Relaxed structures: Cd3Zn2Te5

In Cd3Zn2Te5, every Cd atom was replaced by Mg or Pb. Each began in the structure of Cd3Zn2Te5, and the atoms and the lattice relaxed within its symmetry.

Cd3Zn2Te5 (I-4m2), relaxed in r2SCAN+rVV10:
{"group": "I-4m2", "cell": {"a": 4.473, "c": 31.902}, "sites": [["Cd", "2b", 0, 0, 0.5], ["Cd", "4e", 0, 0, 0.3031], ["Te", "2d", 0, 0.5, 0.75], ["Te", "4f", 0, 0.5, 0.1436], ["Te", "4f", 0, 0.5, 0.5533], ["Zn", "4e", 0, 0, 0.0985]]}

Mg3Zn2Te5 (I-4m2), relaxed in HSE06:
{"group": "I-4m2", "cell": {"a": 4.466, "c": 31.912}, "sites": [["Mg", "2a", 0, 0, 0], ["Mg", "4e", 0, 0, 0.1979], ["Te", "2c", 0, 0.5, 0.25], ["Te", "4f", 0, 0.5, 0.0522], ["Te", "4f", 0, 0.5, 0.6457], ["Zn", "4e", 0, 0, 0.401]]}

Mg3Zn2Te5 (I-4m2), relaxed in r2SCAN+rVV10:
{"group": "I-4m2", "cell": {"a": 4.439, "c": 31.721}, "sites": [["Mg", "2b", 0, 0, 0.5], ["Mg", "4e", 0, 0, 0.3023], ["Te", "2d", 0, 0.5, 0.75], ["Te", "4f", 0, 0.5, 0.1452], ["Te", "4f", 0, 0.5, 0.5524], ["Zn", "4e", 0, 0, 0.0988]]}

Pb3Zn2Te5 (I-4m2), unstable to distortion according to a learned potential, relaxed in r2SCAN+rVV10:
{"group": "I-4m2", "cell": {"a": 4.525, "c": 37.094}, "sites": [["Pb", "2b", 0, 0, 0.5], ["Pb", "4e", 0, 0, 0.3072], ["Te", "2d", 0, 0.5, 0.75], ["Te", "4f", 0, 0.5, 0.1348], ["Te", "4f", 0, 0.5, 0.558], ["Zn", "4e", 0, 0, 0.0963]]}

Mg3Zn2Te5 (I-4m2), held on the lattice of Cd3Zn2Te5, relaxed in HSE06:
{"group": "I-4m2", "cell": {"a": 4.508, "c": 32.184}, "sites": [["Mg", "2b", 0, 0, 0.5], ["Mg", "4e", 0, 0, 0.3021], ["Te", "2d", 0, 0.5, 0.75], ["Te", "4f", 0, 0.5, 0.1457], ["Te", "4f", 0, 0.5, 0.5522], ["Zn", "4e", 0, 0, 0.0989]]}

Mg3Zn2Te5 (I-4m2), held on the lattice of Cd3Zn2Te5, relaxed in PBEsol:
{"group": "I-4m2", "cell": {"a": 4.462, "c": 31.705}, "sites": [["Mg", "2b", 0, 0, 0.5], ["Mg", "4e", 0, 0, 0.3025], ["Te", "2d", 0, 0.5, 0.75], ["Te", "4f", 0, 0.5, 0.1448], ["Te", "4f", 0, 0.5, 0.5527], ["Zn", "4e", 0, 0, 0.0987]]}

Mg3Zn2Te5 (I-4m2), held on the lattice of Cd3Zn2Te5, relaxed in r2SCAN:
{"group": "I-4m2", "cell": {"a": 4.5, "c": 32.08}, "sites": [["Mg", "2a", 0, 0, 0], ["Mg", "4e", 0, 0, 0.1977], ["Te", "2c", 0, 0.5, 0.25], ["Te", "4f", 0, 0.5, 0.0524], ["Te", "4f", 0, 0.5, 0.6453], ["Zn", "4e", 0, 0, 0.4012]]}

Mg3Zn2Te5 (I-4m2), held on the lattice of Cd3Zn2Te5, relaxed in r2SCAN+rVV10:
{"group": "I-4m2", "cell": {"a": 4.473, "c": 31.901}, "sites": [["Mg", "2b", 0, 0, 0.5], ["Mg", "4e", 0, 0, 0.3024], ["Te", "2d", 0, 0.5, 0.75], ["Te", "4f", 0, 0.5, 0.1452], ["Te", "4f", 0, 0.5, 0.5524], ["Zn", "4e", 0, 0, 0.0988]]}
